Relaxed structures: BaSnO2S

Hydrostatic pressure was applied to BaSnO2S. The atoms and the lattice relaxed at each pressure.

BaSnO2S (P4/mmm), at 2 GPa, relaxed in PBEsol (VASP):
{"group": "P4/mmm", "cell": {"a": 4.215, "c": 4.924}, "sites": [["Ba", "1d", 0.5, 0.5, 0.5], ["O", "2f", 0, 0.5, 0], ["S", "1b", 0, 0, 0.5], ["Sn", "1a", 0, 0, 0]]}

BaSnO2S (P4/mmm), at 4 GPa, relaxed in PBEsol (VASP):
{"group": "P4/mmm", "cell": {"a": 4.194, "c": 4.884}, "sites": [["Ba", "1d", 0.5, 0.5, 0.5], ["O", "2f", 0, 0.5, 0], ["S", "1b", 0, 0, 0.5], ["Sn", "1a", 0, 0, 0]]}

BaSnO2S (P4/mmm), at 8 GPa, relaxed in PBEsol (VASP):
{"group": "P4/mmm", "cell": {"a": 4.156, "c": 4.817}, "sites": [["Ba", "1d", 0.5, 0.5, 0.5], ["O", "2f", 0, 0.5, 0], ["S", "1b", 0, 0, 0.5], ["Sn", "1a", 0, 0, 0]]}
